Trigonal InGa4P5 from first principles

This crystal was derived from InGa4N5 (R3m; itself made from GaN by substitution) by replacing N by P.

Method
Structure relaxed by LDA in the program VASP. Also run on that structure: PBE+D3(BJ) (Quantum ESPRESSO). Relaxed separately: the machine-learned potential PET-OMat-S.

Computing times, on virtual CPUs of a shared server
Method | k-points | One run
LDA (VASP) | 7×7×7 | not given
PBE+D3(BJ) (Quantum ESPRESSO) | 7×7×7 | 4.8 min on 8 CPUs
PET-OMat-S | n/a | under 1 s on 1 CPU
One run is the wall time to compute the 10-atom cell from scratch, at fixed geometry with those k-points, plus any analysis of its bands, orbitals and charges, which differs between methods.

The formation energy's elemental references include orthorhombic P.

Properties
Property | Method and value
Band gap (eV) | LDA gives 1.09, PBE+D3(BJ) gives 1.25
Formation energy (eV/atom) | LDA gives −0.352, PET-OMat-S gives −0.362
Volume per atom (Å³) | LDA gives 20.64, PET-OMat-S gives 21.95
Bulk modulus (GPa) | PET-OMat-S gives 71
Harmonic-mean hole mass (m_e) | LDA gives 0.25

In LDA the gap is direct; the valence edge is mainly P p; the conduction edge is mainly Ga s and P s.

Stability
At 0 K, PET-OMat-S finds no imaginary vibration in a supercell of 40 atoms.

Structure
data_InGa4P5
_symmetry_space_group_name_H-M 'R3m'
_symmetry_Int_Tables_number 160
_cell_length_a 3.875
_cell_length_b 3.875
_cell_length_c 47.625
_cell_angle_alpha 90
_cell_angle_beta 90
_cell_angle_gamma 120
loop_
_atom_site_label
_atom_site_fract_x
_atom_site_fract_y
_atom_site_fract_z
P1 0 0 0.3538
P2 0 0 0.7517
P3 0 0 0.15
P4 0 0 0.5483
P5 0 0 0.9466
Ga1 0 0 0.4026
Ga2 0 0 0.8008
Ga3 0 0 0.1991
Ga4 0 0 0.5974
In1 0 0 0.9995

In has 4 P at 2.45 to 2.52 Å; Ga has 4 P at 2.32 to 2.36 Å.